Relaxed structures: SiSn

Films of SiSn with (0001) faces were cut to different thicknesses. Hydrogen caps every broken bond. The in-plane lattice was held at the bulk's, and all atoms relaxed.

The (0001) surface of SiSn (P-6m2), 7.0 Å film, hydrogen-capped, relaxed in PBE (Quantum ESPRESSO):
6
Lattice="4.2729 0 0 -2.1365 3.7005 0 0 0 20.6783" pbc="T T F"
H 0 2.467 6.547
Sn 0 2.467 8.285
Si 0 0 9.148
Si 0 0 11.53
Sn 0 2.467 12.393
H 0 2.467 14.131

The (0001) surface of SiSn (P-6m2), 14.1 Å film, hydrogen-capped, relaxed in PBE (Quantum ESPRESSO):
10
Lattice="4.2729 0 0 -2.1365 3.7005 0 0 0 27.7272" pbc="T T F"
H 0 2.467 6.546
Sn 0 2.467 8.285
Si 0 0 9.147
Si 0 0 11.53
Sn 0 2.467 12.43
Sn 0 2.467 15.297
Si 0 0 16.197
Si 0 0 18.58
Sn 0 2.467 19.443
H 0 2.467 21.181

The (0001) surface of SiSn (P-6m2), 21.1 Å film, hydrogen-capped, relaxed in PBE (Quantum ESPRESSO):
14
Lattice="4.2729 0 0 -2.1365 3.7005 0 0 0 34.7762" pbc="T T F"
H 0 2.467 6.545
Sn 0 2.467 8.284
Si 0 0 9.147
Si 0 0 11.53
Sn 0 2.467 12.43
Sn 0 2.467 15.299
Si 0 0 16.197
Si 0 0 18.58
Sn 0 2.467 19.477
Sn 0 2.467 22.346
Si 0 0 23.247
Si 0 0 25.63
Sn 0 2.467 26.492
H 0 2.467 28.231
